Monoclinic SnAu2Ag4In5 from first principles

SnAu2Ag4In5 was modelled from Au3Ag4In5 (Cm; itself made from AgIn2 by substitution) by replacing 33.3% of the Au by Sn in an ordered pattern.

We optimised the atoms and lattice with plane-wave r2SCAN in VASP, keeping the symmetry. For comparison we relaxed it with PBEsol (VASP) and the machine-learned potential PET-MAD-S 1.6.

Computing times, on virtual CPUs of a shared server
Method | k-points | One run
r2SCAN (VASP) | 7×7×4 | not given
r2SCAN (GPAW) | 7×7×4 | 12 min on 8 CPUs
PBEsol (VASP) | 7×7×4 | not given
SCAN (VASP) | 7×7×4 | not given
PET-MAD-S 1.6 | n/a | under 1 s on 1 CPU
One run is the wall time to compute the 12-atom cell from scratch, at fixed geometry with those k-points, plus any analysis of its bands, orbitals and charges, which differs between methods.

A machine-learned potential finds that this structure, once disturbed, distorts and gains at least 19 meV per atom. The density of states is a broadened average over interpolated bands, and can be 20% or more from the value at the Fermi level itself.

Method | Formation energy (eV/atom) | Volume per atom (Å³) | Density of states within 0.4 eV of E_F (states/eV per atom)
r2SCAN | −0.023 | 21.42 | 0.30
PBEsol | −0.036 | 20.61 | 0.33
PET-MAD-S 1.6 | −0.030 | 21.66 | n/a

It has no band gap in r2SCAN.

At 0 K, PET-MAD-S 1.6 finds a vibration that is very soft or unstable.

The crystal is monoclinic (Cm). Its primitive cell in POSCAR format:
SnAu2Ag4In5
1.0
-1.4861 4.4273 2.9725
-1.4861 4.4273 -2.9725
-9.6637 -0.3066 0
Ag In Sn Au
4 5 1 2
Direct
0.7185 0.2318 0.0085
0.2318 0.7185 0.0085
0.2906 0.7839 0.4812
0.7839 0.2906 0.4812
0.6536 0.6536 0.1844
0.3763 0.3763 0.7752
0.7324 0.7324 0.6173
0.075 0.075 0.7289
0.3176 0.3176 0.3785
0.1767 0.1767 0.1306
0.7695 0.7695 0.8858
0.8742 0.8742 0.3198